Relaxed structures from a DFT study of As on Si's site in ZrSiO4 (I41/amd)

They can include metastable forms and reference structures, such as a clean host or a free molecule. Learned potentials proposed many of the starting structures, and made any amorphous part.

A periodic cell (AsO64Si15Zr16, charge +1), relaxed in r2SCAN:
96
Lattice="6.6226 -6.6226 5.988 6.6226 6.6226 5.988 -6.6226 -6.6226 5.988" pbc="T T T"
O -1.215 -1.641 2.665
O 1.215 -1.639 2.665
Si 0 -1.649 3.746
Zr 3.375 1.655 3.749
O 3.313 -2.875 4.167
O 3.318 -0.43 4.17
O 0.001 -2.873 4.813
O -0.002 -0.422 4.815
Zr 0 -4.968 5.241
Si 3.314 -1.654 5.239
O -4.547 -4.968 5.666
O -2.095 -4.966 5.665
O 2.095 -4.968 5.665
O 4.547 -4.965 5.667
O 2.101 1.656 5.669
O 4.544 1.656 5.67
O 2.093 -1.654 6.312
O 4.537 -1.651 6.311
Si -3.318 -4.967 6.733
Si 3.318 -4.967 6.733
Zr 0.001 -1.668 6.734
Zr 6.623 -1.592 6.73
Si 3.319 1.656 6.743
Zr 6.622 4.904 6.729
O 6.619 -6.207 7.096
O 6.627 -3.725 7.1
O 0 -6.187 7.156
O 0.001 -3.749 7.156
O 6.623 0.446 7.166
O 6.624 2.867 7.167
O -3.324 -6.183 7.813
O 3.326 -6.183 7.814
O -3.327 -3.753 7.814
O 3.326 -3.752 7.814
O 3.321 0.435 7.813
O 3.321 2.875 7.814
Zr -3.309 -8.279 8.236
Zr 3.309 -8.28 8.233
Si 0 -4.968 8.221
As 6.623 -4.968 8.234
Zr 3.31 -1.654 8.235
Si 6.623 1.656 8.247
O -1.22 -8.27 8.654
O 1.22 -8.27 8.655
O -1.22 -1.666 8.655
O 1.22 -1.666 8.655
O 5.407 -1.67 8.654
O 7.838 -1.668 8.654
O -1.21 -4.967 9.302
O 1.21 -4.967 9.302
O 5.404 1.655 9.312
O 7.842 1.655 9.312
O 5.381 -4.968 9.37
O 7.864 -4.976 9.37
Si 0 -8.272 9.725
Zr 3.247 -4.968 9.737
Si 0 -1.663 9.726
Si 6.623 -1.663 9.734
Zr 3.322 1.655 9.733
Zr 9.925 1.655 9.734
O 3.31 -9.497 10.155
O 3.307 -7.053 10.157
O 3.306 -2.882 10.158
O 9.939 -2.882 10.157
O 3.31 -0.437 10.156
O 9.937 -0.437 10.156
O 0 -9.49 10.799
O 0 -7.047 10.797
O 0 -2.889 10.798
O 6.624 -2.893 10.799
O 0 -0.444 10.798
O 6.622 -0.441 10.803
Zr 0 -11.589 11.148
Si 3.31 -8.277 11.228
Zr 0.001 -4.968 11.229
Si 3.31 -1.658 11.228
Si 9.936 -1.658 11.228
Zr 6.625 -4.967 11.307
O 2.08 -4.967 11.658
O 4.523 -4.967 11.657
O 2.086 -8.273 12.298
O 4.53 -8.278 12.301
O 2.086 -1.661 12.299
O 4.53 -1.659 12.3
O 8.715 -1.658 12.3
O 11.16 -1.662 12.298
Si 3.305 -4.967 12.731
Zr 6.624 -1.646 12.723
O 6.623 -6.19 13.158
O 6.623 -3.745 13.158
O 3.302 -6.188 13.801
O 3.302 -3.747 13.801
Zr 3.313 -8.278 14.222
Si 6.623 -4.968 14.221
O 5.401 -4.967 15.284
O 7.845 -4.967 15.285

A periodic cell (AsO64Si15Zr16, charge -1), relaxed in r2SCAN:
96
Lattice="6.6226 -6.6226 5.988 6.6226 6.6226 5.988 -6.6226 -6.6226 5.988" pbc="T T T"
O 0.51 0.318 0.826
O -1.184 -1.63 2.608
O 1.248 -1.661 2.681
Si 0.006 -1.633 3.717
Zr 3.229 1.642 3.72
O 3.324 -0.446 4.149
O 3.336 -2.886 4.186
O -0.009 -2.857 4.793
O -0.054 -0.414 4.793
Zr 0.016 -4.957 5.234
Si 3.32 -1.653 5.237
O -4.449 -4.83 5.568
O 4.515 1.64 5.65
O -2.054 -4.966 5.675
O 2.116 -4.984 5.677
O 4.558 -5.028 5.676
O 2.077 1.65 5.664
O 4.53 -1.651 6.321
O 2.085 -1.633 6.284
Si -3.308 -4.959 6.712
Zr 6.614 -1.751 6.748
Zr -0.012 -1.649 6.705
Si 3.302 1.654 6.725
Zr 6.667 4.954 6.653
Si 3.341 -4.965 6.752
O 0.007 -3.75 7.143
O 6.59 -3.846 7.126
O 6.632 2.836 7.148
O 0.011 -6.184 7.159
O 6.616 0.388 7.178
O -3.335 -6.201 7.761
O -3.338 -3.765 7.813
O 3.308 -3.724 7.79
O 3.315 0.438 7.804
O 3.319 2.885 7.786
O 3.349 -6.156 7.861
Zr -3.308 -8.294 8.22
Zr 3.34 -8.258 8.23
As 6.328 -5.275 8.232
Si -0.02 -4.962 8.231
Zr 3.302 -1.658 8.231
Si 6.634 1.627 8.227
O -1.242 -1.747 8.608
O 1.207 -1.687 8.608
O 7.831 -1.693 8.647
O -1.211 -8.283 8.656
O 1.235 -8.273 8.672
O 5.397 -1.682 8.696
O -1.258 -4.983 9.281
O 1.19 -4.963 9.31
O 7.755 -5 9.337
O 5.412 1.659 9.3
O 7.846 1.654 9.315
O 5.293 -4.472 9.637
Si 0.005 -8.294 9.735
Si -0.019 -1.721 9.667
Si 6.636 -1.658 9.747
Zr 3.334 1.68 9.711
Zr 3.308 -4.926 9.804
Zr 9.947 1.64 9.752
O 3.365 -9.467 10.117
O 3.224 -2.835 10.137
O 9.932 -0.459 10.144
O 3.325 -7.041 10.167
O 9.915 -2.89 10.165
O 3.305 -0.411 10.173
O -0.063 -0.476 10.67
O 0.002 -9.521 10.794
O -0.01 -7.08 10.809
O 0.002 -2.914 10.769
O 6.633 -0.404 10.783
O 6.758 -2.801 10.89
Zr 0.07 -11.646 11.199
Si 3.309 -8.273 11.218
Zr -0.031 -5.004 11.223
Si 9.944 -1.662 11.227
Si 3.324 -1.649 11.225
Zr 6.571 -4.904 11.255
O 2.06 -4.971 11.677
O 4.498 -5.022 11.775
O 2.081 -8.305 12.28
O 4.515 -8.285 12.298
O 2.134 -1.758 12.305
O 4.563 -1.663 12.275
O 8.75 -1.608 12.328
O 11.175 -1.646 12.28
Zr 6.649 -1.64 12.736
Si 3.253 -4.989 12.778
O 6.612 -6.205 13.158
O 6.625 -3.74 13.171
O 3.23 -6.215 13.834
O 3.283 -3.766 13.841
Zr 3.298 -8.301 14.213
Si 6.615 -4.981 14.216
O 5.393 -4.979 15.277
O 7.853 -4.978 15.265

A periodic cell (AsO64Si15Zr16, atomic moments summing to 0.8 μB), relaxed in r2SCAN:
96
Lattice="6.6226 -6.6226 5.988 6.6226 6.6226 5.988 -6.6226 -6.6226 5.988" pbc="T T T"
O 0.356 0.345 0.93
O -1.193 -1.598 2.628
O 1.236 -1.668 2.671
Si 0.008 -1.633 3.729
Zr 3.287 1.648 3.73
O 3.33 -2.884 4.181
O 3.317 -0.438 4.158
O -0.01 -2.858 4.799
O -0.031 -0.405 4.794
Zr 0.011 -4.96 5.237
Si 3.317 -1.653 5.238
O -4.487 -4.895 5.6
O -2.07 -4.968 5.671
O 2.111 -4.981 5.677
O 4.563 -5.004 5.677
O 4.523 1.645 5.656
O 2.086 1.655 5.667
O 4.532 -1.654 6.318
O 2.087 -1.638 6.295
Si -3.312 -4.964 6.721
Si 3.337 -4.963 6.746
Zr -0.006 -1.658 6.713
Zr 6.618 -1.687 6.747
Si 3.308 1.656 6.733
Zr 6.643 4.907 6.683
O 6.613 -3.81 7.113
O -0.001 -3.747 7.149
O 0.004 -6.182 7.156
O 6.617 0.402 7.174
O 6.625 2.841 7.157
O -3.34 -6.193 7.785
O 3.377 -6.163 7.846
O -3.327 -3.759 7.811
O 3.301 -3.734 7.803
O 3.316 0.438 7.807
O 3.326 2.884 7.798
Zr -3.308 -8.286 8.232
Zr 3.325 -8.268 8.232
As 6.447 -5.16 8.233
Si -0.021 -4.963 8.226
Zr 3.307 -1.655 8.234
Si 6.632 1.629 8.237
O -1.232 -1.709 8.629
O 1.214 -1.684 8.625
O -1.215 -8.279 8.657
O 1.231 -8.267 8.666
O 5.4 -1.684 8.678
O 7.834 -1.686 8.653
O -1.246 -4.98 9.292
O 1.191 -4.971 9.305
O 5.412 1.657 9.306
O 7.847 1.653 9.315
O 7.792 -4.964 9.35
O 5.318 -4.622 9.537
Si 0.004 -8.287 9.731
Si -0.008 -1.702 9.69
Si 6.629 -1.661 9.743
Zr 9.936 1.646 9.748
Zr 3.334 1.666 9.721
Zr 3.258 -4.95 9.779
O 3.348 -9.48 10.132
O 9.937 -0.449 10.149
O 3.315 -7.045 10.166
O 3.263 -2.861 10.153
O 9.924 -2.888 10.163
O 3.309 -0.425 10.161
O -0.019 -0.469 10.724
O 0.004 -9.51 10.797
O -0.007 -7.073 10.809
O -0.002 -2.913 10.778
O 6.629 -0.418 10.792
O 6.69 -2.834 10.864
Zr 0.04 -11.618 11.167
Si 3.31 -8.276 11.224
Zr -0.025 -5.001 11.228
Si 3.319 -1.651 11.226
Si 9.94 -1.66 11.227
Zr 6.602 -4.928 11.283
O 2.061 -4.972 11.672
O 4.505 -4.986 11.729
O 2.084 -8.298 12.29
O 4.522 -8.276 12.3
O 2.109 -1.713 12.299
O 4.544 -1.656 12.293
O 11.17 -1.655 12.286
O 8.736 -1.624 12.319
Zr 6.637 -1.638 12.731
Si 3.27 -4.978 12.761
O 6.616 -6.196 13.156
O 6.626 -3.74 13.171
O 3.261 -6.203 13.821
O 3.288 -3.757 13.827
Zr 3.301 -8.292 14.22
Si 6.619 -4.976 14.22
O 5.397 -4.979 15.282
O 7.854 -4.971 15.27

A periodic cell (AsO168Si41Zr42, charge +1), relaxed in r2SCAN:
252
Lattice="-13.2452 0 5.988 -6.6226 -13.2452 0 3.3113 3.3113 14.9701" pbc="T T T"
O -4.537 -8.272 0.324
Si -3.31 -4.967 0.748
O -6.627 -12.832 1.117
O -6.624 -10.346 1.118
O -9.924 -12.803 1.825
O -3.315 -6.187 1.821
O -3.306 -3.747 1.821
As -6.624 -11.589 2.245
Zr -3.313 -1.659 2.247
Si -6.622 -4.943 2.251
O -7.839 -8.289 2.664
O -5.409 -8.288 2.665
O -5.401 -1.647 2.672
O -1.213 -1.644 2.666
O -12.048 -11.588 3.316
O -7.841 -4.96 3.32
O -5.402 -4.958 3.319
O -7.867 -11.588 3.373
Si -6.624 -8.283 3.746
Zr -9.934 -4.967 3.743
Zr -3.311 -4.966 3.743
Si -6.622 -1.652 3.744
Zr -10.011 -11.588 3.752
O -9.939 -9.503 4.167
O -9.931 -7.063 4.163
O -3.316 -7.062 4.161
O -9.931 -2.874 4.168
O -3.306 -2.87 4.163
O -3.315 -0.429 4.167
O -13.25 -9.508 4.815
O -6.623 -9.514 4.812
O -13.247 -7.07 4.814
O -6.624 -7.065 4.816
O -6.622 -2.873 4.815
O -6.625 -0.433 4.817
O 0.001 -0.42 4.814
Zr -13.265 -11.594 5.246
Si -9.935 -8.28 5.238
Zr -13.244 -4.991 5.231
Zr -6.623 -4.963 5.242
Si -9.934 -1.656 5.241
Si -3.31 -1.652 5.238
Zr -6.622 -11.589 5.334
O -17.8 -11.59 5.665
O -15.352 -11.59 5.665
O -11.166 -11.589 5.666
O -8.724 -11.587 5.664
O -11.156 -4.971 5.664
O -8.715 -4.968 5.662
O -4.531 -4.964 5.66
O -2.092 -4.964 5.659
O -15.342 -8.286 6.315
O -11.154 -8.28 6.311
O -8.713 -8.283 6.309
O -4.534 -8.283 6.306
O -11.157 -1.661 6.312
O -8.716 -1.651 6.316
O -4.529 -1.655 6.31
O -2.088 -1.65 6.309
Si -16.572 -11.59 6.734
Si -9.941 -11.588 6.739
Zr -13.246 -8.286 6.736
Zr -6.625 -8.266 6.743
Si -9.935 -4.969 6.735
Si -3.311 -4.964 6.733
Zr -13.243 -1.733 6.728
Zr -6.621 -1.662 6.737
O -13.245 -10.375 7.161
O -6.62 -10.371 7.177
O -13.247 -6.201 7.16
O -6.622 -6.186 7.159
O -13.244 -3.77 7.165
O -6.624 -3.748 7.159
O -6.622 0.434 7.16
O 0.003 0.438 7.177
O -16.574 -10.375 7.813
O -9.936 -10.37 7.81
O -9.934 -6.187 7.808
O -3.312 -6.185 7.802
O -9.938 -3.747 7.807
O -3.31 -3.744 7.806
O -9.949 0.44 7.814
O -3.313 0.438 7.809
Si -13.226 -11.594 8.231
Zr -16.554 -8.274 8.232
Zr -9.935 -8.276 8.236
Zr -3.312 -8.276 8.222
Si -13.245 -4.991 8.239
Si -6.623 -4.966 8.233
Zr -9.928 -1.661 8.233
Zr -3.31 -1.655 8.235
Si 0.006 1.656 8.256
O -14.467 -8.287 8.658
O -12.028 -8.284 8.656
O -7.843 -8.277 8.655
O -5.405 -8.277 8.655
O -7.842 -1.652 8.659
O -5.403 -1.655 8.656
O -1.217 -1.656 8.657
O -12.029 -1.644 8.653
O -14.446 -11.591 9.304
O -12.014 -11.591 9.307
O -14.465 -4.976 9.306
O -12.026 -4.976 9.308
O -7.843 -4.966 9.303
O -5.403 -4.966 9.304
O -1.215 1.655 9.315
O 1.228 1.656 9.316
O -18.626 -11.591 9.361
Zr -16.482 -11.591 9.741
Si -13.246 -8.284 9.73
Si -6.624 -8.277 9.729
Zr -9.931 -4.969 9.73
Zr -3.312 -4.96 9.721
Si -13.244 -1.65 9.735
Si -6.621 -1.654 9.731
Si 0.002 -1.656 9.731
Zr -3.302 1.658 9.737
O -3.314 -7.056 10.142
O -16.553 -9.503 10.153
O -9.933 -9.497 10.155
O -9.936 -7.058 10.155
O -9.938 -2.871 10.151
O -3.311 -2.871 10.154
O -9.928 -0.431 10.155
O -3.308 -0.431 10.153
O -13.244 -9.503 10.803
O -6.623 -9.497 10.803
O -13.247 -7.062 10.801
O -6.625 -7.058 10.803
O -13.244 -2.869 10.804
O -6.622 -2.873 10.804
O -6.62 -0.433 10.802
O 0.004 -0.436 10.804
Si -16.558 -8.28 11.224
Si -9.937 -8.277 11.226
Si -3.317 -8.277 11.201
Zr -13.245 -4.972 11.229
Zr -6.624 -4.965 11.223
Si -9.933 -1.654 11.227
Si -3.31 -1.65 11.225
Zr -6.599 1.654 11.239
Zr 0.006 1.654 11.237
O -4.531 -4.959 11.649
O -2.093 -4.96 11.649
O -17.764 -11.592 11.653
O -15.323 -11.592 11.653
O -11.153 -4.964 11.65
O -8.714 -4.965 11.651
O 2.097 1.65 11.655
O -4.521 1.661 11.655
O -2.082 1.662 11.657
O -15.339 -8.278 12.296
O -11.155 -8.277 12.3
O -8.716 -8.276 12.3
O -4.533 -8.278 12.281
O -11.154 -1.651 12.297
O -8.714 -1.657 12.3
O -4.528 -1.647 12.299
O -2.091 -1.648 12.3
Zr -13.244 -8.277 12.724
Zr -6.637 -8.276 12.716
Si -9.934 -4.965 12.723
Si -3.312 -4.955 12.72
Zr -13.244 -1.668 12.733
Zr -6.621 -1.656 12.725
Zr 0.001 -1.657 12.723
Si -9.922 1.653 12.727
Si -3.301 1.666 12.726
O -13.246 -6.186 13.146
O -13.245 -3.748 13.147
O -6.622 -3.748 13.148
O -13.238 -10.371 13.151
O -6.614 -10.367 13.154
O -6.618 -6.187 13.15
O -6.613 0.437 13.15
O 0.003 0.437 13.153
O -16.549 -10.371 13.794
O -9.928 -10.362 13.8
O -9.931 -6.184 13.797
O -3.313 -6.176 13.793
O -9.933 -3.746 13.795
O -3.31 -3.733 13.795
O -9.925 0.435 13.799
O -3.305 0.446 13.798
Zr -3.318 -8.278 14.126
Zr -9.941 -8.272 14.217
Si -13.246 -4.969 14.22
Si -6.621 -4.966 14.221
Zr -9.931 -1.658 14.224
Zr -3.311 -1.632 14.213
Si -6.615 1.655 14.224
Si 0.005 1.656 14.225
O -14.466 -8.279 14.642
O -12.028 -8.276 14.647
O -7.839 -8.276 14.644
O -5.39 -8.277 14.648
O -12.024 -1.657 14.645
O -7.838 -1.657 14.645
O -5.398 -1.654 14.647
O -1.22 -1.653 14.646
O -14.466 -4.967 15.292
O -12.026 -4.967 15.292
O -7.839 -4.97 15.297
O -5.398 -4.962 15.293
O 1.228 1.65 15.296
O -7.836 1.654 15.294
O -5.397 1.657 15.297
O -1.213 1.663 15.3
Si -13.249 -8.278 15.717
Si -6.62 -8.277 15.714
Zr -9.937 -4.963 15.715
Zr -3.312 -4.889 15.708
Si -6.619 -1.655 15.718
Zr -9.924 1.649 15.719
Zr -3.31 1.665 15.72
O -16.558 -9.501 16.131
O -9.941 -9.493 16.143
O -9.942 -7.056 16.142
O -9.932 -2.878 16.141
O -3.31 -2.853 16.146
O -9.932 -0.44 16.144
O -3.309 -0.421 16.144
O -13.249 -9.498 16.791
O -13.25 -7.059 16.791
O -6.614 -7.062 16.795
O -13.246 -2.874 16.793
O -6.616 -2.876 16.791
O -6.622 -0.437 16.793
Si -9.957 -8.274 17.211
Zr -13.246 -4.965 17.211
Zr -6.628 -4.961 17.215
Si -9.932 -1.661 17.214
Zr -6.618 1.654 17.214
O -11.156 -4.973 17.639
O -8.715 -4.975 17.64
O -8.71 1.649 17.64
O -4.529 1.66 17.642
O -15.345 -8.278 18.269
O -11.168 -8.277 18.29
O -11.151 -1.663 18.289
O -8.714 -1.665 18.288
Zr -13.248 -8.278 18.703
Si -9.937 -4.978 18.71
Si -9.929 1.645 18.712
O -13.254 -6.19 19.139
O -13.245 -3.749 19.137
O -6.628 2.878 19.14
O -9.929 0.422 19.786
O -9.931 2.865 19.784
Si -13.248 -4.968 20.209
O -12.023 -1.659 20.635

A periodic cell (AsO168Si41Zr42, charge -1), relaxed in r2SCAN:
252
Lattice="-13.2452 0 5.988 -6.6226 -13.2452 0 3.3113 3.3113 14.9701" pbc="T T T"
O -4.53 -8.291 0.319
Si -3.302 -4.961 0.748
O -6.647 -10.461 1.137
O -3.305 -6.181 1.82
O -3.296 -3.737 1.816
O -9.904 -12.786 1.868
As -6.923 -11.885 2.243
Si -6.615 -4.987 2.24
Zr -3.285 -1.633 2.244
O -1.193 -1.631 2.619
O -7.843 -8.302 2.707
O -5.407 -8.287 2.665
O -5.387 -1.652 2.668
O -12.031 -11.571 3.33
O -5.5 -11.609 3.347
O -7.835 -4.965 3.312
O -5.394 -4.963 3.312
O -7.953 -11.086 3.664
Zr -9.924 -4.965 3.732
Zr -3.305 -4.957 3.738
Si -6.61 -1.649 3.737
Zr -9.93 -11.552 3.83
Si -6.607 -8.271 3.762
O -9.89 -2.877 4.131
O -10.055 -9.46 4.193
O -3.312 -7.051 4.165
O -9.925 -7.038 4.181
O -3.291 -2.864 4.166
O -3.283 -0.425 4.183
O -13.247 -9.493 4.819
O -13.243 -7.061 4.814
O -6.625 -7.021 4.805
O -6.611 -2.868 4.808
O -6.613 -0.43 4.81
O -0.049 -0.409 4.803
O -6.495 -9.414 4.908
Zr -13.253 -11.586 5.237
Zr -13.235 -4.98 5.24
Zr -6.617 -4.953 5.237
Si -9.904 -1.671 5.218
Si -3.302 -1.649 5.246
Zr -6.678 -11.519 5.273
Si -9.952 -8.251 5.258
O -17.701 -11.458 5.567
O -15.312 -11.592 5.672
O -11.188 -11.585 5.704
O -11.142 -4.965 5.66
O -8.704 -4.952 5.664
O -4.523 -4.955 5.662
O -2.086 -4.959 5.661
O -8.753 -11.649 5.803
O -15.339 -8.277 6.314
O -8.718 -8.288 6.315
O -11.159 -8.24 6.343
O -4.509 -8.238 6.336
O -11.112 -1.778 6.283
O -4.529 -1.652 6.311
O -2.098 -1.655 6.334
O -8.689 -1.647 6.294
Zr -13.204 -1.652 6.648
Si -16.561 -11.571 6.715
Zr -13.249 -8.28 6.745
Zr -6.611 -8.253 6.748
Si -9.924 -4.963 6.735
Si -3.305 -4.962 6.735
Zr -6.615 -1.647 6.737
O -19.366 -12.919 6.813
Si -9.997 -11.603 6.806
O -13.223 -3.763 7.143
O -13.259 -10.365 7.175
O -6.649 -10.349 7.193
O -13.246 -6.196 7.167
O -6.617 -6.169 7.162
O -6.615 -3.734 7.165
O -6.63 0.437 7.173
O -0.012 0.435 7.18
O -16.575 -10.37 7.811
O -9.925 -6.183 7.81
O -3.298 -6.181 7.806
O -9.912 -3.752 7.817
O -3.312 -3.746 7.811
O -9.966 0.437 7.768
O -9.993 -10.369 7.857
O -3.397 0.427 7.876
Si -13.281 -11.588 8.246
Si -6.65 -11.588 8.241
Zr -16.564 -8.278 8.232
Zr -3.306 -8.277 8.227
Si -13.235 -4.965 8.227
Si -6.615 -4.953 8.237
Zr -9.939 -1.653 8.214
Zr -9.936 -8.275 8.251
Zr -3.315 -1.661 8.251
O -14.471 -8.275 8.665
O -12.028 -8.272 8.672
O -7.845 -8.263 8.668
O -5.402 -8.264 8.665
O -7.847 -1.654 8.656
O -5.406 -1.664 8.665
O -1.225 -1.656 8.663
O -12.006 -1.649 8.655
O -14.508 -11.591 9.305
O -12.065 -11.584 9.33
O -14.456 -4.959 9.301
O -12.018 -4.965 9.305
O -7.832 -4.964 9.31
O -5.395 -4.963 9.308
O -1.247 1.651 9.316
O 1.2 1.66 9.298
Zr -16.649 -11.59 9.709
Si -13.251 -8.271 9.737
Si -6.623 -8.274 9.736
Zr -9.924 -4.96 9.729
Zr -3.303 -4.974 9.729
Si -6.631 -1.659 9.732
Si -0.001 -1.656 9.727
Si -13.24 -1.625 9.71
Zr -3.342 1.653 9.766
O -3.301 -7.067 10.139
O -9.939 -0.431 10.139
O -16.575 -9.492 10.157
O -9.929 -9.494 10.176
O -9.926 -7.053 10.163
O -9.929 -2.873 10.152
O -3.309 -2.884 10.162
O -3.315 -0.445 10.18
O -13.25 -9.49 10.809
O -6.626 -9.499 10.799
O -6.622 -7.057 10.811
O -13.245 -7.048 10.805
O -13.251 -2.853 10.784
O -6.627 -2.879 10.805
O -6.629 -0.441 10.805
O -0.009 -0.44 10.802
Zr -13.28 -11.589 11.222
Si -16.555 -8.271 11.228
Si -9.922 -8.271 11.24
Si -3.311 -8.291 11.208
Zr -6.612 -4.972 11.233
Zr -13.239 -4.949 11.221
Si -3.31 -1.669 11.241
Si -9.937 -1.647 11.215
Zr -0.013 1.653 11.218
O -17.797 -11.578 11.646
O -15.355 -11.591 11.642
O -11.148 -4.963 11.649
O -2.085 -4.974 11.65
O -8.706 -4.969 11.654
O -4.52 -4.978 11.653
O -2.104 1.647 11.663
O -4.547 1.652 11.666
O -15.327 -8.278 12.292
O -11.144 -8.27 12.307
O -8.702 -8.274 12.313
O -4.533 -8.277 12.27
O -8.72 -1.651 12.293
O -4.532 -1.674 12.308
O -2.09 -1.673 12.31
O -11.159 -1.644 12.286
Si -16.575 -11.586 12.708
Zr -13.236 -8.272 12.723
Zr -6.597 -8.286 12.737
Si -9.929 -4.969 12.722
Si -3.302 -4.98 12.731
Zr -6.624 -1.66 12.722
Zr 0.004 -1.654 12.724
Zr -13.253 -1.631 12.711
Si -3.323 1.646 12.735
O -13.246 -10.369 13.144
O -6.625 -10.378 13.128
O -13.239 -6.177 13.145
O -13.242 -3.735 13.138
O -6.628 0.432 13.144
O -6.608 -6.193 13.161
O -6.614 -3.755 13.15
O 0.001 0.433 13.151
O -16.567 -10.369 13.784
O -9.934 -10.376 13.804
O -9.926 -6.187 13.796
O -3.296 -6.202 13.795
O -3.308 -3.764 13.803
O -9.932 -3.746 13.789
O -9.946 0.438 13.784
O -3.313 0.425 13.805
Zr -9.915 -8.28 14.228
Zr -3.245 -8.329 14.182
Si -13.24 -4.955 14.213
Si -6.612 -4.97 14.23
Zr -9.939 -1.658 14.211
Zr -3.308 -1.685 14.233
Si -6.619 1.654 14.213
Si 0.007 1.661 14.215
O -14.456 -8.277 14.636
O -12.015 -8.278 14.64
O -12.028 -1.656 14.641
O -7.843 -1.67 14.638
O -5.404 -1.666 14.642
O -1.213 -1.652 14.649
O -7.818 -8.288 14.663
O -5.375 -8.328 14.652
O -14.459 -4.957 15.287
O -12.02 -4.958 15.286
O -7.839 -4.963 15.293
O -5.398 -4.97 15.307
O -7.842 1.654 15.277
O -5.399 1.651 15.286
O -1.208 1.67 15.294
O 1.232 1.683 15.276
Si -13.236 -8.279 15.709
Si -6.59 -8.276 15.737
Zr -3.314 -5.052 15.735
Zr -9.928 -4.967 15.715
Si -6.623 -1.667 15.712
Zr -9.944 1.643 15.688
Zr -3.301 1.647 15.721
O -16.559 -9.512 16.127
O -9.92 -9.498 16.145
O -9.928 -7.06 16.14
O -9.934 -2.883 16.132
O -3.309 -2.902 16.146
O -9.928 -0.454 16.12
O -3.304 -0.45 16.141
O -13.235 -9.502 16.775
O -13.235 -7.056 16.776
O -6.612 -7.041 16.79
O -13.241 -2.875 16.788
O -6.618 -2.881 16.79
O -6.621 -0.441 16.774
Si -9.922 -8.276 17.217
Zr -13.238 -4.962 17.209
Zr -6.62 -4.976 17.233
Si -9.93 -1.665 17.205
Zr -6.62 1.653 17.197
O -11.149 -4.964 17.635
O -8.719 -4.953 17.631
O -11.166 1.576 17.578
O -8.714 1.606 17.594
O -4.518 1.661 17.631
O -15.32 -8.291 18.246
O -11.153 -8.279 18.277
O -11.15 -1.666 18.277
O -8.708 -1.665 18.276
Si -9.949 1.596 18.644
Zr -13.229 -8.265 18.696
Si -9.932 -4.967 18.711
O -13.208 -6.164 19.108
O -13.247 -3.738 19.14
O -6.633 2.874 19.131
O -9.995 2.84 19.646
O -9.928 0.402 19.745
Si -13.244 -4.965 20.205
O -12.018 -1.656 20.631
